Relaxed structures: NbMoAl6

A uniaxial stress strained NbMoAl6 along [001]. Positive strain is tensile. The atoms and the rest of the lattice relaxed, so that the only stress is the imposed one.

NbMoAl6 (P4/mmm), relaxed in rVV10 (our DFT code):
{"group": "P4/mmm", "cell": {"a": 3.833, "c": 8.51}, "sites": [["Al", "1b", 0, 0, 0.5], ["Al", "1c", 0.5, 0.5, 0], ["Al", "4i", 0, 0.5, 0.2533], ["Mo", "1d", 0.5, 0.5, 0.5], ["Nb", "1a", 0, 0, 0]]}

NbMoAl6 (P4/mmm), relaxed in r2SCAN+SOC (our DFT code):
{"group": "P4/mmm", "cell": {"a": 3.809, "c": 8.444}, "sites": [["Al", "1b", 0, 0, 0.5], ["Al", "1c", 0.5, 0.5, 0], ["Al", "4i", 0, 0.5, 0.2533], ["Mo", "1d", 0.5, 0.5, 0.5], ["Nb", "1a", 0, 0, 0]]}

NbMoAl6 (P4/mmm), relaxed in mBEEF (VASP):
{"group": "P4/mmm", "cell": {"a": 3.79, "c": 8.431}, "sites": [["Al", "1b", 0, 0, 0.5], ["Al", "1c", 0.5, 0.5, 0], ["Al", "4i", 0, 0.5, 0.2527], ["Mo", "1d", 0.5, 0.5, 0.5], ["Nb", "1a", 0, 0, 0]]}

NbMoAl6 (P4/mmm), relaxed in HSEsol (our DFT code):
{"group": "P4/mmm", "cell": {"a": 3.782, "c": 8.406}, "sites": [["Al", "1b", 0, 0, 0.5], ["Al", "1c", 0.5, 0.5, 0], ["Al", "4i", 0, 0.5, 0.2529], ["Mo", "1d", 0.5, 0.5, 0.5], ["Nb", "1a", 0, 0, 0]]}

NbMoAl6 (P4/mmm), relaxed in optB88-vdW (CP2K):
{"group": "P4/mmm", "cell": {"a": 3.829, "c": 8.513}, "sites": [["Al", "1b", 0, 0, 0.5], ["Al", "1c", 0.5, 0.5, 0], ["Al", "4i", 0, 0.5, 0.2534], ["Mo", "1d", 0.5, 0.5, 0.5], ["Nb", "1a", 0, 0, 0]]}

NbMoAl6 (P4/mmm), -1.5% uniaxial strain along [001], relaxed in r2SCAN (our DFT code):
{"group": "P4/mmm", "cell": {"a": 3.822, "c": 8.317}, "sites": [["Al", "1b", 0, 0, 0.5], ["Al", "1c", 0.5, 0.5, 0], ["Al", "4i", 0, 0.5, 0.2538], ["Mo", "1d", 0.5, 0.5, 0.5], ["Nb", "1a", 0, 0, 0]]}

NbMoAl6 (P4/mmm), -1.5% uniaxial strain along [001], relaxed in PBEsol (VASP):
{"group": "P4/mmm", "cell": {"a": 3.816, "c": 8.305}, "sites": [["Al", "1b", 0, 0, 0.5], ["Al", "1c", 0.5, 0.5, 0], ["Al", "4i", 0, 0.5, 0.2539], ["Mo", "1d", 0.5, 0.5, 0.5], ["Nb", "1a", 0, 0, 0]]}

NbMoAl6 (P4/mmm), -1.5% uniaxial strain along [001], relaxed in rVV10 (our DFT code):
{"group": "P4/mmm", "cell": {"a": 3.846, "c": 8.382}, "sites": [["Al", "1b", 0, 0, 0.5], ["Al", "1c", 0.5, 0.5, 0], ["Al", "4i", 0, 0.5, 0.2538], ["Mo", "1d", 0.5, 0.5, 0.5], ["Nb", "1a", 0, 0, 0]]}

NbMoAl6 (P4/mmm), -1.5% uniaxial strain along [001], relaxed in r2SCAN+SOC (our DFT code):
{"group": "P4/mmm", "cell": {"a": 3.822, "c": 8.318}, "sites": [["Al", "1b", 0, 0, 0.5], ["Al", "1c", 0.5, 0.5, 0], ["Al", "4i", 0, 0.5, 0.2538], ["Mo", "1d", 0.5, 0.5, 0.5], ["Nb", "1a", 0, 0, 0]]}

NbMoAl6 (P4/mmm), -1.5% uniaxial strain along [001], relaxed in mBEEF (VASP):
{"group": "P4/mmm", "cell": {"a": 3.804, "c": 8.305}, "sites": [["Al", "1b", 0, 0, 0.5], ["Al", "1c", 0.5, 0.5, 0], ["Al", "4i", 0, 0.5, 0.2533], ["Mo", "1d", 0.5, 0.5, 0.5], ["Nb", "1a", 0, 0, 0]]}

NbMoAl6 (P4/mmm), -1.5% uniaxial strain along [001], relaxed in HSE06 (our DFT code):
{"group": "P4/mmm", "cell": {"a": 3.811, "c": 8.32}, "sites": [["Al", "1b", 0, 0, 0.5], ["Al", "1c", 0.5, 0.5, 0], ["Al", "4i", 0, 0.5, 0.2532], ["Mo", "1d", 0.5, 0.5, 0.5], ["Nb", "1a", 0, 0, 0]]}

NbMoAl6 (P4/mmm), -1.5% uniaxial strain along [001], relaxed in HSEsol (our DFT code):
{"group": "P4/mmm", "cell": {"a": 3.792, "c": 8.277}, "sites": [["Al", "1b", 0, 0, 0.5], ["Al", "1c", 0.5, 0.5, 0], ["Al", "4i", 0, 0.5, 0.2532], ["Mo", "1d", 0.5, 0.5, 0.5], ["Nb", "1a", 0, 0, 0]]}

NbMoAl6 (P4/mmm), -1.5% uniaxial strain along [001], relaxed in optB88-vdW (CP2K):
{"group": "P4/mmm", "cell": {"a": 3.841, "c": 8.385}, "sites": [["Al", "1b", 0, 0, 0.5], ["Al", "1c", 0.5, 0.5, 0], ["Al", "4i", 0, 0.5, 0.254], ["Mo", "1d", 0.5, 0.5, 0.5], ["Nb", "1a", 0, 0, 0]]}

NbMoAl6 (P4/mmm), -3% uniaxial strain along [001], relaxed in r2SCAN (our DFT code):
{"group": "P4/mmm", "cell": {"a": 3.835, "c": 8.19}, "sites": [["Al", "1b", 0, 0, 0.5], ["Al", "1c", 0.5, 0.5, 0], ["Al", "4i", 0, 0.5, 0.2542], ["Mo", "1d", 0.5, 0.5, 0.5], ["Nb", "1a", 0, 0, 0]]}

NbMoAl6 (P4/mmm), -3% uniaxial strain along [001], relaxed in PBEsol (VASP):
{"group": "P4/mmm", "cell": {"a": 3.828, "c": 8.179}, "sites": [["Al", "1b", 0, 0, 0.5], ["Al", "1c", 0.5, 0.5, 0], ["Al", "4i", 0, 0.5, 0.2543], ["Mo", "1d", 0.5, 0.5, 0.5], ["Nb", "1a", 0, 0, 0]]}

NbMoAl6 (P4/mmm), -3% uniaxial strain along [001], relaxed in rVV10 (our DFT code):
{"group": "P4/mmm", "cell": {"a": 3.859, "c": 8.255}, "sites": [["Al", "1b", 0, 0, 0.5], ["Al", "1c", 0.5, 0.5, 0], ["Al", "4i", 0, 0.5, 0.2542], ["Mo", "1d", 0.5, 0.5, 0.5], ["Nb", "1a", 0, 0, 0]]}

NbMoAl6 (P4/mmm), -3% uniaxial strain along [001], relaxed in r2SCAN+SOC (our DFT code):
{"group": "P4/mmm", "cell": {"a": 3.835, "c": 8.191}, "sites": [["Al", "1b", 0, 0, 0.5], ["Al", "1c", 0.5, 0.5, 0], ["Al", "4i", 0, 0.5, 0.2542], ["Mo", "1d", 0.5, 0.5, 0.5], ["Nb", "1a", 0, 0, 0]]}

NbMoAl6 (P4/mmm), -3% uniaxial strain along [001], relaxed in mBEEF (VASP):
{"group": "P4/mmm", "cell": {"a": 3.817, "c": 8.178}, "sites": [["Al", "1b", 0, 0, 0.5], ["Al", "1c", 0.5, 0.5, 0], ["Al", "4i", 0, 0.5, 0.2538], ["Mo", "1d", 0.5, 0.5, 0.5], ["Nb", "1a", 0, 0, 0]]}

NbMoAl6 (P4/mmm), -3% uniaxial strain along [001], relaxed in HSE06 (our DFT code):
{"group": "P4/mmm", "cell": {"a": 3.824, "c": 8.194}, "sites": [["Al", "1b", 0, 0, 0.5], ["Al", "1c", 0.5, 0.5, 0], ["Al", "4i", 0, 0.5, 0.2537], ["Mo", "1d", 0.5, 0.5, 0.5], ["Nb", "1a", 0, 0, 0]]}

NbMoAl6 (P4/mmm), -3% uniaxial strain along [001], relaxed in HSEsol (our DFT code):
{"group": "P4/mmm", "cell": {"a": 3.806, "c": 8.151}, "sites": [["Al", "1b", 0, 0, 0.5], ["Al", "1c", 0.5, 0.5, 0], ["Al", "4i", 0, 0.5, 0.2537], ["Mo", "1d", 0.5, 0.5, 0.5], ["Nb", "1a", 0, 0, 0]]}

NbMoAl6 (P4/mmm), -3% uniaxial strain along [001], relaxed in optB88-vdW (CP2K):
{"group": "P4/mmm", "cell": {"a": 3.854, "c": 8.257}, "sites": [["Al", "1b", 0, 0, 0.5], ["Al", "1c", 0.5, 0.5, 0], ["Al", "4i", 0, 0.5, 0.2544], ["Mo", "1d", 0.5, 0.5, 0.5], ["Nb", "1a", 0, 0, 0]]}

NbMoAl6 (P4/mmm), -4.5% uniaxial strain along [001], relaxed in r2SCAN (our DFT code):
{"group": "P4/mmm", "cell": {"a": 3.848, "c": 8.064}, "sites": [["Al", "1b", 0, 0, 0.5], ["Al", "1c", 0.5, 0.5, 0], ["Al", "4i", 0, 0.5, 0.2545], ["Mo", "1d", 0.5, 0.5, 0.5], ["Nb", "1a", 0, 0, 0]]}

NbMoAl6 (P4/mmm), -4.5% uniaxial strain along [001], relaxed in PBEsol (VASP):
{"group": "P4/mmm", "cell": {"a": 3.842, "c": 8.052}, "sites": [["Al", "1b", 0, 0, 0.5], ["Al", "1c", 0.5, 0.5, 0], ["Al", "4i", 0, 0.5, 0.2545], ["Mo", "1d", 0.5, 0.5, 0.5], ["Nb", "1a", 0, 0, 0]]}

NbMoAl6 (P4/mmm), -4.5% uniaxial strain along [001], relaxed in rVV10 (our DFT code):
{"group": "P4/mmm", "cell": {"a": 3.872, "c": 8.127}, "sites": [["Al", "1b", 0, 0, 0.5], ["Al", "1c", 0.5, 0.5, 0], ["Al", "4i", 0, 0.5, 0.2544], ["Mo", "1d", 0.5, 0.5, 0.5], ["Nb", "1a", 0, 0, 0]]}

NbMoAl6 (P4/mmm), -4.5% uniaxial strain along [001], relaxed in r2SCAN+SOC (our DFT code):
{"group": "P4/mmm", "cell": {"a": 3.848, "c": 8.065}, "sites": [["Al", "1b", 0, 0, 0.5], ["Al", "1c", 0.5, 0.5, 0], ["Al", "4i", 0, 0.5, 0.2544], ["Mo", "1d", 0.5, 0.5, 0.5], ["Nb", "1a", 0, 0, 0]]}

NbMoAl6 (P4/mmm), -4.5% uniaxial strain along [001], relaxed in mBEEF (VASP):
{"group": "P4/mmm", "cell": {"a": 3.831, "c": 8.052}, "sites": [["Al", "1b", 0, 0, 0.5], ["Al", "1c", 0.5, 0.5, 0], ["Al", "4i", 0, 0.5, 0.2541], ["Mo", "1d", 0.5, 0.5, 0.5], ["Nb", "1a", 0, 0, 0]]}

NbMoAl6 (P4/mmm), -4.5% uniaxial strain along [001], relaxed in HSE06 (our DFT code):
{"group": "P4/mmm", "cell": {"a": 3.838, "c": 8.067}, "sites": [["Al", "1b", 0, 0, 0.5], ["Al", "1c", 0.5, 0.5, 0], ["Al", "4i", 0, 0.5, 0.2542], ["Mo", "1d", 0.5, 0.5, 0.5], ["Nb", "1a", 0, 0, 0]]}

NbMoAl6 (P4/mmm), -4.5% uniaxial strain along [001], relaxed in HSEsol (our DFT code):
{"group": "P4/mmm", "cell": {"a": 3.82, "c": 8.025}, "sites": [["Al", "1b", 0, 0, 0.5], ["Al", "1c", 0.5, 0.5, 0], ["Al", "4i", 0, 0.5, 0.2542], ["Mo", "1d", 0.5, 0.5, 0.5], ["Nb", "1a", 0, 0, 0]]}

NbMoAl6 (P4/mmm), -4.5% uniaxial strain along [001], relaxed in optB88-vdW (CP2K):
{"group": "P4/mmm", "cell": {"a": 3.866, "c": 8.13}, "sites": [["Al", "1b", 0, 0, 0.5], ["Al", "1c", 0.5, 0.5, 0], ["Al", "4i", 0, 0.5, 0.2546], ["Mo", "1d", 0.5, 0.5, 0.5], ["Nb", "1a", 0, 0, 0]]}

NbMoAl6 (P4/mmm), -4.5% uniaxial strain along [001], other dimensions held, relaxed in r2SCAN (our DFT code):
{"group": "P4/mmm", "cell": {"a": 3.809, "c": 8.064}, "sites": [["Al", "1b", 0, 0, 0.5], ["Al", "1c", 0.5, 0.5, 0], ["Al", "4i", 0, 0.5, 0.2542], ["Mo", "1d", 0.5, 0.5, 0.5], ["Nb", "1a", 0, 0, 0]]}

NbMoAl6 (P4/mmm), -4.5% uniaxial strain along [001], other dimensions held, relaxed in PBEsol (VASP):
{"group": "P4/mmm", "cell": {"a": 3.803, "c": 8.052}, "sites": [["Al", "1b", 0, 0, 0.5], ["Al", "1c", 0.5, 0.5, 0], ["Al", "4i", 0, 0.5, 0.2542], ["Mo", "1d", 0.5, 0.5, 0.5], ["Nb", "1a", 0, 0, 0]]}

NbMoAl6 (P4/mmm), -4.5% uniaxial strain along [001], other dimensions held, relaxed in rVV10 (our DFT code):
{"group": "P4/mmm", "cell": {"a": 3.833, "c": 8.127}, "sites": [["Al", "1b", 0, 0, 0.5], ["Al", "1c", 0.5, 0.5, 0], ["Al", "4i", 0, 0.5, 0.2541], ["Mo", "1d", 0.5, 0.5, 0.5], ["Nb", "1a", 0, 0, 0]]}

NbMoAl6 (P4/mmm), -4.5% uniaxial strain along [001], other dimensions held, relaxed in r2SCAN+SOC (our DFT code):
{"group": "P4/mmm", "cell": {"a": 3.809, "c": 8.065}, "sites": [["Al", "1b", 0, 0, 0.5], ["Al", "1c", 0.5, 0.5, 0], ["Al", "4i", 0, 0.5, 0.2542], ["Mo", "1d", 0.5, 0.5, 0.5], ["Nb", "1a", 0, 0, 0]]}

NbMoAl6 (P4/mmm), -4.5% uniaxial strain along [001], other dimensions held, relaxed in mBEEF (VASP):
{"group": "P4/mmm", "cell": {"a": 3.791, "c": 8.052}, "sites": [["Al", "1b", 0, 0, 0.5], ["Al", "1c", 0.5, 0.5, 0], ["Al", "4i", 0, 0.5, 0.2538], ["Mo", "1d", 0.5, 0.5, 0.5], ["Nb", "1a", 0, 0, 0]]}

NbMoAl6 (P4/mmm), -4.5% uniaxial strain along [001], other dimensions held, relaxed in HSE06 (our DFT code):
{"group": "P4/mmm", "cell": {"a": 3.801, "c": 8.067}, "sites": [["Al", "1b", 0, 0, 0.5], ["Al", "1c", 0.5, 0.5, 0], ["Al", "4i", 0, 0.5, 0.2538], ["Mo", "1d", 0.5, 0.5, 0.5], ["Nb", "1a", 0, 0, 0]]}

NbMoAl6 (P4/mmm), -4.5% uniaxial strain along [001], other dimensions held, relaxed in HSEsol (our DFT code):
{"group": "P4/mmm", "cell": {"a": 3.783, "c": 8.025}, "sites": [["Al", "1b", 0, 0, 0.5], ["Al", "1c", 0.5, 0.5, 0], ["Al", "4i", 0, 0.5, 0.2538], ["Mo", "1d", 0.5, 0.5, 0.5], ["Nb", "1a", 0, 0, 0]]}

NbMoAl6 (P4/mmm), -4.5% uniaxial strain along [001], other dimensions held, relaxed in optB88-vdW (CP2K):
{"group": "P4/mmm", "cell": {"a": 3.829, "c": 8.13}, "sites": [["Al", "1b", 0, 0, 0.5], ["Al", "1c", 0.5, 0.5, 0], ["Al", "4i", 0, 0.5, 0.2543], ["Mo", "1d", 0.5, 0.5, 0.5], ["Nb", "1a", 0, 0, 0]]}
